Tl2Cr4O9 (P-3c1)

The starting structure is that of Li2Ti4O9 (P-3c1), with Ti replaced by Cr, and Li replaced by Tl.

Method
VASP relaxed the atoms and the lattice in PBE+U, with PBE PAW potentials (O, Cr_pv, Tl_d), a 520 eV cutoff, Gaussian smearing of 0.05 eV, U = 3.7 eV on Cr d and 5×5×2 k-points along the computed cell's own vectors. r2SCAN was run once at that geometry, with no U, from the same starting spins. Its potential for Cr has the 3p shell in the core. The spins are collinear and spin–orbit coupling is left out, so no moment has an orbital part. An atom's moment is the part within a sphere round it, so the atoms' moments needn't add up to the cell's. In a test, such moments on V to Ni lay typically 0.2 to 0.4 μB from measured ordered moments. In a test, a search of spin orders like the one below ended with antiparallel spins for three in four known antiferromagnets, and with parallel ones for seven in eight ferromagnets.

Computing times, on virtual CPUs of a shared server
Method | k-points | Work | Runs | Total CPU time
PBE+U (VASP) | 5×5×2 | 1 cell of 30 atoms, relaxed | 4 | 2.2 h
r2SCAN (VASP) | 5×5×2 | 1 cell of 30 atoms, fixed geometry | 1 | 66 min
A total includes any relaxation, mostly from another method's geometry, and further runs for band edges, spin states, other properties or references, whose cells and meshes can differ.

The PBE+U formation energy is against the pure elements, each relaxed by the same method but with no U on Cr. It includes the fitted corrections of Wang et al. (2021) that the Materials Project uses: −0.687 eV for each O and −1.999 eV for each Cr. In a test on known compounds, such values lay typically 0.05 eV per atom from measured enthalpies, and over 0.18 in one case of ten. It doesn't show whether the crystal is stable against other compounds.

Structure
The crystal is trigonal, P-3c1 (No. 165), with a = 5.341 Å, c = 14.291 Å. These and the sites are of the conventional cell, and the computed one has 30 atoms.

Element | Site | Position | Spin moment in PBE+U (μB) | Spin moment in r2SCAN (μB)
O | 6f | 0, 0.6675, 1/4 | −0.03 | 0.00
O | 12g | 0.3982, 0.0348, 0.0798 | −0.05 | −0.02
Cr | 4d | 1/3, 2/3, 0.0145 | 2.95 | 2.89
Cr | 4d | 2/3, 1/3, 0.1834 | 2.98 | 2.92
Tl | 4c | 0, 0, 0.1398 | 0.05 | 0.06

Results
Property | Method and value
Net spin moment of the 30-atom cell | PBE+U gives 24.00 μB, r2SCAN gives 24.00 μB
Formation energy | PBE+U gives −1.851 eV/atom
Volume | PBE+U gives 11.77 Å³ per atom

In PBE+U the state given has parallel spins, and a gap at the computed k-points. Its spins started with sizes of 4 μB on Cr. The crystal was first relaxed from a start with parallel spins, and two other patterns of signs were then tried at that geometry. The first state is the one given. The nearest other had antiparallel spins that cancel, and lay 2 meV per atom of Cr above it. So small a difference leaves the true order open. The relaxation kept the symmetry of the atoms and their starting spins. Any distortions of under 0.02 Å were then averaged out.